Relaxed structures: Sr2TiRuO6

Biaxial strain was applied to Sr2TiRuO6 in the (001) plane. Positive strain is tensile. The atoms and the rest of the lattice relaxed, so that the only stress is the imposed one.

Sr2TiRuO6 (P4/mmm), -0.75% biaxial strain in the (001) plane, spin-polarized, relaxed in PBEsol (VASP):
{"group": "P4/mmm", "cell": {"a": 3.855, "c": 7.877}, "sites": [["O", "2e", 0, 0.5, 0.5], ["O", "2f", 0, 0.5, 0], ["O", "2h", 0.5, 0.5, 0.2465], ["Ru", "1d", 0.5, 0.5, 0.5], ["Sr", "2g", 0, 0, 0.2458], ["Ti", "1c", 0.5, 0.5, 0]]}

Sr2TiRuO6 (P4/mmm), -1.5% biaxial strain in the (001) plane, spin-polarized, relaxed in PBEsol (VASP):
{"group": "P4/mmm", "cell": {"a": 3.826, "c": 7.913}, "sites": [["O", "2e", 0, 0.5, 0.5], ["O", "2f", 0, 0.5, 0], ["O", "2h", 0.5, 0.5, 0.2466], ["Ru", "1d", 0.5, 0.5, 0.5], ["Sr", "2g", 0, 0, 0.2459], ["Ti", "1c", 0.5, 0.5, 0]]}

Sr2TiRuO6 (P4/mmm), -2.25% biaxial strain in the (001) plane, spin-polarized, relaxed in PBEsol (VASP):
{"group": "P4/mmm", "cell": {"a": 3.796, "c": 7.951}, "sites": [["O", "2e", 0, 0.5, 0.5], ["O", "2f", 0, 0.5, 0], ["O", "2h", 0.5, 0.5, 0.2467], ["Ru", "1d", 0.5, 0.5, 0.5], ["Sr", "2g", 0, 0, 0.2462], ["Ti", "1c", 0.5, 0.5, 0]]}

Sr2TiRuO6 (P4/mmm), -2.25% biaxial strain in the (001) plane, other dimensions held, spin-polarized, relaxed in PBEsol (VASP):
{"group": "P4/mmm", "cell": {"a": 3.796, "c": 7.841}, "sites": [["O", "2e", 0, 0.5, 0.5], ["O", "2f", 0, 0.5, 0], ["O", "2h", 0.5, 0.5, 0.2467], ["Ru", "1d", 0.5, 0.5, 0.5], ["Sr", "2g", 0, 0, 0.2463], ["Ti", "1c", 0.5, 0.5, 0]]}
